Relaxed structures: HfAg3

Films of HfAg3 with (100) faces were cut to different thicknesses. Each has the bulk's composition, and bare surfaces. The in-plane lattice was held at the bulk's, and all atoms relaxed.

The (100) surface of HfAg3 (P4/nmm), 4.8 Å film, relaxed in r2SCAN:
12
Lattice="3.2193 0 0 0 14.3049 0 0 0 16.2111" pbc="T T F"
Ag 0 2.711 6.23
Hf 0 13.604 6.623
Ag 0 6.059 6.659
Ag 0 9.808 6.674
Hf 1.61 1.271 8.106
Ag 1.61 4.252 8.106
Ag 1.61 7.912 8.106
Ag 1.61 11.625 8.106
Ag 0 9.808 9.537
Ag 0 6.059 9.552
Hf 0 13.604 9.588
Ag 0 2.711 9.981

The (100) surface of HfAg3 (P4/nmm), 4.8 Å film, relaxed in PBEsol:
12
Lattice="3.2108 0 0 0 13.9114 0 0 0 16.2111" pbc="T T F"
Ag 0 2.672 6.252
Ag 0 5.898 6.645
Hf 0 13.215 6.627
Ag 0 9.51 6.675
Hf 1.605 1.249 8.106
Ag 1.605 4.166 8.106
Ag 1.605 7.678 8.106
Ag 1.605 11.28 8.106
Ag 0 9.51 9.536
Ag 0 5.898 9.566
Hf 0 13.215 9.584
Ag 0 2.672 9.959

The (100) surface of HfAg3 (P4/nmm), 6.4 Å film, relaxed in r2SCAN:
16
Lattice="3.2193 0 0 0 14.3049 0 0 0 17.8166" pbc="T T F"
Ag 0 2.373 6.26
Ag 0 9.529 6.431
Hf 0 13.48 6.611
Ag 0 6.508 6.749
Ag 1.61 4.288 7.758
Ag 1.61 11.316 7.866
Hf 1.61 1.091 8.208
Ag 1.61 8.247 8.326
Ag 0 6.058 9.491
Hf 0 13.214 9.608
Ag 0 2.989 9.95
Ag 0 10.017 10.059
Ag 1.61 7.797 11.068
Hf 1.61 0.825 11.206
Ag 1.61 4.776 11.386
Ag 1.61 11.932 11.557

The (100) surface of HfAg3 (P4/nmm), 6.4 Å film, relaxed in PBEsol:
16
Lattice="3.2108 0 0 0 13.9114 0 0 0 17.8166" pbc="T T F"
Ag 0 2.311 6.267
Ag 0 9.253 6.431
Hf 0 13.103 6.619
Ag 0 6.327 6.756
Ag 1.605 4.176 7.777
Ag 1.605 10.983 7.888
Hf 1.605 1.082 8.218
Ag 1.605 8.015 8.329
Ag 0 5.896 9.488
Hf 0 12.829 9.599
Ag 0 2.929 9.929
Ag 0 9.736 10.039
Ag 1.605 7.585 11.061
Hf 1.605 0.808 11.197
Ag 1.605 4.659 11.386
Ag 1.605 11.6 11.549

The (100) surface of HfAg3 (P4/nmm), 8.0 Å film, relaxed in r2SCAN:
20
Lattice="3.2193 0 0 0 14.3049 0 0 0 19.4222" pbc="T T F"
Ag 0 2.48 6.32
Ag 0 9.565 6.63
Hf 0 13.558 6.553
Ag 0 6.479 6.69
Ag 1.61 4.425 7.75
Ag 1.61 11.525 7.839
Hf 1.61 1.069 8.196
Ag 1.61 8.026 8.331
Ag 0 3.108 9.711
Ag 0 5.998 9.711
Ag 0 10.019 9.711
Hf 0 13.261 9.711
Ag 1.61 8.026 11.091
Hf 1.61 1.069 11.227
Ag 1.61 11.525 11.583
Ag 1.61 4.425 11.672
Ag 0 6.479 12.732
Ag 0 9.565 12.792
Hf 0 13.558 12.87
Ag 0 2.48 13.102

The (100) surface of HfAg3 (P4/nmm), 8.0 Å film, relaxed in PBEsol:
20
Lattice="3.2108 0 0 0 13.9114 0 0 0 19.4222" pbc="T T F"
Ag 0 2.427 6.338
Hf 0 13.185 6.545
Ag 0 9.296 6.633
Ag 0 6.301 6.692
Ag 1.605 4.309 7.79
Ag 1.605 11.204 7.855
Hf 1.605 1.043 8.201
Ag 1.605 7.803 8.338
Ag 0 3.016 9.711
Ag 0 5.851 9.711
Ag 0 9.737 9.711
Hf 0 12.87 9.711
Ag 1.605 7.803 11.084
Hf 1.605 1.043 11.221
Ag 1.605 4.309 11.632
Ag 1.605 11.204 11.567
Ag 0 6.301 12.73
Ag 0 9.296 12.789
Hf 0 13.185 12.877
Ag 0 2.427 13.084

The (100) surface of HfAg3 (P4/nmm), 9.6 Å film, relaxed in r2SCAN:
24
Lattice="3.2193 0 0 0 14.3049 0 0 0 21.0277" pbc="T T F"
Ag 0 2.789 6.453
Ag 0 6.084 6.452
Ag 0 9.384 6.546
Hf 0 13.82 6.564
Ag 1.61 11.573 7.625
Ag 1.61 4.514 8.113
Ag 1.61 7.645 8.137
Hf 1.61 1.271 8.281
Ag 0 9.77 9.283
Hf 0 13.346 9.605
Ag 0 3.054 10.008
Ag 0 6.09 9.952
Ag 1.61 11.251 11.019
Ag 1.61 8.215 11.076
Hf 1.61 0.958 11.423
Ag 1.61 4.534 11.745
Hf 0 13.034 12.747
Ag 0 6.66 12.891
Ag 0 9.791 12.915
Ag 0 2.732 13.403
Hf 1.61 0.485 14.464
Ag 1.61 4.921 14.482
Ag 1.61 8.221 14.576
Ag 1.61 11.516 14.575

The (100) surface of HfAg3 (P4/nmm), 9.6 Å film, relaxed in PBEsol:
24
Lattice="3.2108 0 0 0 13.9114 0 0 0 21.0277" pbc="T T F"
Ag 0 2.735 6.457
Ag 0 5.939 6.468
Ag 0 9.078 6.571
Hf 0 13.451 6.565
Ag 1.605 11.248 7.625
Ag 1.605 4.401 8.127
Ag 1.605 7.422 8.179
Hf 1.605 1.257 8.283
Ag 0 9.523 9.279
Hf 0 12.964 9.6
Ag 0 2.973 9.999
Ag 0 5.914 9.97
Ag 1.605 10.938 11.028
Ag 1.605 7.997 11.058
Hf 1.605 0.947 11.428
Ag 1.605 4.389 11.748
Hf 0 12.654 12.745
Ag 0 6.49 12.849
Ag 0 9.511 12.901
Ag 0 2.664 13.403
Hf 1.605 0.461 14.462
Ag 1.605 4.833 14.457
Ag 1.605 7.973 14.559
Ag 1.605 11.176 14.571
